Relaxed structures: VO2

One point defect at a time was put into VO2: V vacancy; H interstitial. The perfect cell has 24 atoms. Its lattice was held, and the atoms relaxed.

A neutral V vacancy in VO2 (P42/mnm), 24-atom cell, spin-polarized, relaxed in PBE (VASP):
{"group": "P-1", "cell": {"a": 6.489, "b": 6.489, "c": 7.306, "alpha": 116.36, "beta": 116.36, "gamma": 90.0}, "sites": [["O", "2i", 0.0034, 0.6996, 0.5011], ["O", "2i", 0.0808, 0.8845, 0.2625], ["O", "2i", 0.1606, 0.3638, 0.2275], ["O", "2i", 0.2475, 0.5556, 0.0048], ["O", "2i", 0.2492, 0.9517, 0.0046], ["O", "2i", 0.3229, 0.1304, 0.7561], ["O", "2i", 0.4234, 0.6309, 0.7769], ["O", "2i", 0.5, 0.8131, 0.501], ["V", "1b", 0, 0, 0.5], ["V", "2i", 0.0797, 0.6188, 0.7395], ["V", "2i", 0.2965, 0.2882, 0.0227], ["V", "2i", 0.3593, 0.9185, 0.259]]}

A neutral H interstitial in VO2 (P42/mnm), 24-atom cell, spin-polarized, relaxed in PBE (VASP):
25
Lattice="-3.804 4.5884 2.5657 3.804 4.5884 -2.5657 -3.1794 4.5884 -4.7139" pbc="T T T"
O 0.302 7.756 -5.346
O -1.3 5.95 -4.291
O -1.271 10.585 -4.287
V 0.314 6.851 -3.653
V -2.36 9.206 -3.562
V -2.294 4.544 -3.439
O -0.789 3.655 -2.879
O -0.808 8.243 -2.907
O -3.521 7.78 -2.794
O 2.895 5.372 -1.955
O 0.316 5.997 -1.933
O -2.384 5.48 -1.822
O -2.385 10.068 -1.824
H 2.256 4.752 -1.524
V -0.852 9.132 -1.302
V -0.763 4.618 -1.195
V -3.481 6.851 -1.074
O 0.812 3.706 -0.55
O -1.91 3.191 -0.406
O -1.917 7.756 -0.429
O -0.78 5.467 0.523
O -3.494 5.95 0.662
V -1.957 2.485 1.317
V -1.913 6.821 1.288
O -3.068 3.726 2.067
